Relaxed structures: Ga4TeSe3

A uniaxial stress strained Ga4TeSe3 along [1-100]. Positive strain is tensile. Indices refer to the conventional cell of the ordered crystal (P3m1). The atoms and the rest of the lattice relaxed, so that the only stress is the imposed one.

Ga4TeSe3 (P3m1), -2.25% uniaxial strain along [1-100], relaxed in PBE+D3(BJ) (GPAW):
{"group": "Cm", "cell": {"a": 6.531, "b": 3.882, "c": 32.315, "beta": 90.02}, "sites": [["Ga", "2a", 0.1672, 0.5, 0.2951], ["Ga", "2a", 0.1701, 0.5, 0.2196], ["Ga", "2a", 0.3317, 0, 0.0394], ["Ga", "2a", 0.334, 0, 0.9638], ["Ga", "2a", 0.334, 0, 0.4644], ["Ga", "2a", 0.3343, 0, 0.5403], ["Ga", "2a", 0.4976, 0.5, 0.7079], ["Ga", "2a", 0.4985, 0.5, 0.7838], ["Se", "2a", 0.1704, 0.5, 0.4286], ["Se", "2a", 0.1709, 0.5, 0.5764], ["Se", "2a", 0.331, 0, 0.3312], ["Se", "2a", 0.3339, 0, 0.6721], ["Se", "2a", 0.335, 0, 0.8199], ["Se", "2a", 0.4955, 0.5, 0.0755], ["Te", "2a", 0.3328, 0, 0.1764], ["Te", "2a", 0.4965, 0.5, 0.9206]]}

Ga4TeSe3 (P3m1), -2.25% uniaxial strain along [1-100], other dimensions held, relaxed in PBE+D3(BJ) (GPAW):
{"group": "Cm", "cell": {"a": 6.531, "b": 3.858, "c": 32.164, "beta": 90.0}, "sites": [["Ga", "2a", 0.1671, 0.5, 0.7047], ["Ga", "2a", 0.1695, 0.5, 0.7805], ["Ga", "2a", 0.3318, 0, 0.9604], ["Ga", "2a", 0.3337, 0, 0.0363], ["Ga", "2a", 0.334, 0, 0.5357], ["Ga", "2a", 0.3342, 0, 0.4596], ["Ga", "2a", 0.4981, 0.5, 0.2923], ["Ga", "2a", 0.4988, 0.5, 0.2161], ["Se", "2a", 0.1699, 0.5, 0.5719], ["Se", "2a", 0.1701, 0.5, 0.4232], ["Se", "2a", 0.3314, 0, 0.6684], ["Se", "2a", 0.3338, 0, 0.3284], ["Se", "2a", 0.3346, 0, 0.1797], ["Se", "2a", 0.4961, 0.5, 0.924], ["Te", "2a", 0.333, 0, 0.824], ["Te", "2a", 0.4971, 0.5, 0.0798]]}
